Relaxed structures: Sn2Ge5Si

One point defect at a time was put into Sn2Ge5Si: Sn-on-Ge antisite (site 1 of 5); Ge vacancy (site 3 of 5); Si-on-Ge antisite (site 3 of 5). The perfect cell has 32 atoms. Its lattice was held, and the atoms relaxed.

A neutral Sn-on-Ge antisite (site 1 of 5) in Sn2Ge5Si (Pmm2), 32-atom cell, relaxed in r2SCAN (our DFT code):
{"group": "Fmm2", "cell": {"a": 8.312, "b": 16.571, "c": 23.563}, "sites": [["Ge", "4a", 0, 0, 0.4436], ["Ge", "8b", 0.25, 0.25, 0.0014], ["Ge", "8b", 0.25, 0.25, 0.2532], ["Ge", "8c", 0, 0.1248, 0.1187], ["Ge", "8c", 0, 0.126, 0.6199], ["Ge", "8c", 0, 0.2487, 0.4432], ["Ge", "8d", 0.2395, 0, 0.5045], ["Ge", "8d", 0.2499, 0, 0.7541], ["Ge", "16e", 0.2478, 0.1258, 0.5615], ["Si", "16e", 0.2481, 0.1259, 0.3092], ["Sn", "4a", 0, 0, 0.1865], ["Sn", "4a", 0, 0, 0.6866], ["Sn", "4a", 0, 0, 0.943], ["Sn", "8c", 0, 0.1244, 0.3755], ["Sn", "8c", 0, 0.1309, 0.8719], ["Sn", "8c", 0, 0.2496, 0.1865]]}

A neutral Sn-on-Ge antisite (site 1 of 5) in Sn2Ge5Si (Pmm2), 32-atom cell, relaxed in PBEsol (our DFT code):
{"group": "Fmm2", "cell": {"a": 8.295, "b": 16.569, "c": 23.511}, "sites": [["Ge", "4a", 0, 0, 0.4434], ["Ge", "8b", 0.25, 0.25, 0.0014], ["Ge", "8b", 0.25, 0.25, 0.2535], ["Ge", "8c", 0, 0.1249, 0.1187], ["Ge", "8c", 0, 0.1261, 0.6199], ["Ge", "8c", 0, 0.2487, 0.4431], ["Ge", "8d", 0.2395, 0, 0.5046], ["Ge", "8d", 0.2499, 0, 0.7542], ["Ge", "16e", 0.2479, 0.1259, 0.5614], ["Si", "16e", 0.2479, 0.1258, 0.3091], ["Sn", "4a", 0, 0, 0.1864], ["Sn", "4a", 0, 0, 0.6865], ["Sn", "4a", 0, 0, 0.943], ["Sn", "8c", 0, 0.1243, 0.3754], ["Sn", "8c", 0, 0.1308, 0.8719], ["Sn", "8c", 0, 0.2495, 0.1866]]}

A neutral Sn-on-Ge antisite (site 1 of 5) in Sn2Ge5Si (Pmm2), 32-atom cell, relaxed in LDA (CP2K):
{"group": "Fmm2", "cell": {"a": 8.182, "b": 16.33, "c": 23.139}, "sites": [["Ge", "4a", 0, 0, 0.5568], ["Ge", "8b", 0.25, 0.25, 0.2472], ["Ge", "8b", 0.25, 0.25, 0.4985], ["Ge", "8c", 0, 0.1247, 0.881], ["Ge", "8c", 0, 0.1258, 0.3799], ["Ge", "8c", 0, 0.2488, 0.5569], ["Ge", "8d", 0.2401, 0, 0.4958], ["Ge", "8d", 0.2499, 0, 0.2461], ["Ge", "16e", 0.248, 0.1256, 0.4385], ["Si", "16e", 0.2481, 0.126, 0.6906], ["Sn", "4a", 0, 0, 0.0575], ["Sn", "4a", 0, 0, 0.3134], ["Sn", "4a", 0, 0, 0.8134], ["Sn", "8c", 0, 0.1245, 0.6244], ["Sn", "8c", 0, 0.1307, 0.1278], ["Sn", "8c", 0, 0.2497, 0.8137]]}

A neutral Ge vacancy (site 3 of 5) in Sn2Ge5Si (Pmm2), 32-atom cell, relaxed in r2SCAN (our DFT code):
{"group": "Fmm2", "cell": {"a": 8.312, "b": 16.571, "c": 23.563}, "sites": [["Ge", "4a", 0, 0, 0.9387], ["Ge", "8b", 0.25, 0.25, 0.4954], ["Ge", "8c", 0, 0.1194, 0.3843], ["Ge", "8c", 0, 0.123, 0.1278], ["Ge", "8c", 0, 0.1233, 0.8763], ["Ge", "8c", 0, 0.1243, 0.6287], ["Ge", "8c", 0, 0.2492, 0.9368], ["Ge", "8d", 0.2232, 0, 0.4814], ["Ge", "16e", 0.245, 0.1244, 0.3214], ["Si", "4a", 0, 0, 0.1854], ["Si", "4a", 0, 0, 0.6856], ["Si", "8c", 0, 0.25, 0.1843], ["Sn", "8b", 0.25, 0.25, 0.2515], ["Sn", "8d", 0.2497, 0, 0.7517], ["Sn", "16e", 0.2478, 0.1187, 0.5582]]}

A neutral Ge vacancy (site 3 of 5) in Sn2Ge5Si (Pmm2), 32-atom cell, relaxed in PBEsol (our DFT code):
{"group": "Fmm2", "cell": {"a": 8.295, "b": 16.569, "c": 23.511}, "sites": [["Ge", "4a", 0, 0, 0.9405], ["Ge", "8b", 0.25, 0.25, 0.4954], ["Ge", "8c", 0, 0.1145, 0.3877], ["Ge", "8c", 0, 0.1224, 0.1274], ["Ge", "8c", 0, 0.1228, 0.8764], ["Ge", "8c", 0, 0.124, 0.6286], ["Ge", "8c", 0, 0.2497, 0.9364], ["Ge", "8d", 0.2109, 0, 0.4771], ["Ge", "16e", 0.2427, 0.1243, 0.3223], ["Si", "4a", 0, 0, 0.1854], ["Si", "4a", 0, 0, 0.6857], ["Si", "8c", 0, 0.2498, 0.184], ["Sn", "8b", 0.25, 0.25, 0.252], ["Sn", "8d", 0.2496, 0, 0.7523], ["Sn", "16e", 0.2472, 0.1167, 0.5572]]}

A neutral Ge vacancy (site 3 of 5) in Sn2Ge5Si (Pmm2), 32-atom cell, relaxed in LDA (CP2K):
{"group": "Fmm2", "cell": {"a": 8.182, "b": 16.33, "c": 23.139}, "sites": [["Ge", "4a", 0, 0, 0.5604], ["Ge", "8b", 0.25, 0.25, 0.0045], ["Ge", "8c", 0, 0.1156, 0.1133], ["Ge", "8c", 0, 0.1225, 0.3729], ["Ge", "8c", 0, 0.1232, 0.6238], ["Ge", "8c", 0, 0.1241, 0.8717], ["Ge", "8c", 0, 0.2498, 0.5634], ["Ge", "8d", 0.2149, 0, 0.0212], ["Ge", "16e", 0.2436, 0.1241, 0.1782], ["Si", "4a", 0, 0, 0.3144], ["Si", "4a", 0, 0, 0.8141], ["Si", "8c", 0, 0.2498, 0.3156], ["Sn", "8b", 0.25, 0.25, 0.248], ["Sn", "8d", 0.2497, 0, 0.7479], ["Sn", "16e", 0.2471, 0.1179, 0.9423]]}

A neutral Si-on-Ge antisite (site 3 of 5) in Sn2Ge5Si (Pmm2), 32-atom cell, relaxed in r2SCAN (our DFT code):
{"group": "Fmm2", "cell": {"a": 8.312, "b": 16.571, "c": 23.563}, "sites": [["Ge", "4a", 0, 0, 0.9354], ["Ge", "8b", 0.25, 0.25, 0.4939], ["Ge", "8c", 0, 0.1229, 0.3774], ["Ge", "8c", 0, 0.1247, 0.1289], ["Ge", "8c", 0, 0.1251, 0.6292], ["Ge", "8c", 0, 0.1253, 0.8764], ["Ge", "8c", 0, 0.2494, 0.4355], ["Ge", "8d", 0.2461, 0, 0.4927], ["Ge", "16e", 0.2494, 0.1247, 0.3185], ["Si", "4a", 0, 0, 0.1852], ["Si", "4a", 0, 0, 0.4355], ["Si", "4a", 0, 0, 0.6851], ["Si", "8c", 0, 0.2499, 0.1851], ["Sn", "8b", 0.25, 0.25, 0.2506], ["Sn", "8d", 0.2498, 0, 0.7503], ["Sn", "16e", 0.2494, 0.1247, 0.5612]]}

A neutral Si-on-Ge antisite (site 3 of 5) in Sn2Ge5Si (Pmm2), 32-atom cell, relaxed in PBEsol (our DFT code):
{"group": "Fmm2", "cell": {"a": 8.295, "b": 16.569, "c": 23.511}, "sites": [["Ge", "4a", 0, 0, 0.9353], ["Ge", "8b", 0.25, 0.25, 0.4939], ["Ge", "8c", 0, 0.1228, 0.3775], ["Ge", "8c", 0, 0.1246, 0.129], ["Ge", "8c", 0, 0.1251, 0.6294], ["Ge", "8c", 0, 0.1253, 0.8764], ["Ge", "8c", 0, 0.2494, 0.4355], ["Ge", "8d", 0.2461, 0, 0.4927], ["Ge", "16e", 0.2493, 0.1247, 0.3184], ["Si", "4a", 0, 0, 0.1851], ["Si", "4a", 0, 0, 0.4355], ["Si", "4a", 0, 0, 0.685], ["Si", "8c", 0, 0.2498, 0.1851], ["Sn", "8b", 0.25, 0.25, 0.2506], ["Sn", "8d", 0.2498, 0, 0.7503], ["Sn", "16e", 0.2493, 0.1246, 0.5612]]}

A neutral Si-on-Ge antisite (site 3 of 5) in Sn2Ge5Si (Pmm2), 32-atom cell, relaxed in LDA (CP2K):
{"group": "Fmm2", "cell": {"a": 8.182, "b": 16.33, "c": 23.139}, "sites": [["Ge", "4a", 0, 0, 0.5646], ["Ge", "8b", 0.25, 0.25, 0.0058], ["Ge", "8c", 0, 0.1231, 0.1227], ["Ge", "8c", 0, 0.1247, 0.3714], ["Ge", "8c", 0, 0.1251, 0.8711], ["Ge", "8c", 0, 0.1253, 0.6236], ["Ge", "8c", 0, 0.2495, 0.0644], ["Ge", "8d", 0.2466, 0, 0.0069], ["Ge", "16e", 0.2495, 0.1247, 0.1818], ["Si", "4a", 0, 0, 0.0645], ["Si", "4a", 0, 0, 0.3146], ["Si", "4a", 0, 0, 0.8148], ["Si", "8c", 0, 0.2499, 0.3147], ["Sn", "8b", 0.25, 0.25, 0.2493], ["Sn", "8d", 0.2498, 0, 0.7496], ["Sn", "16e", 0.2495, 0.1247, 0.9388]]}
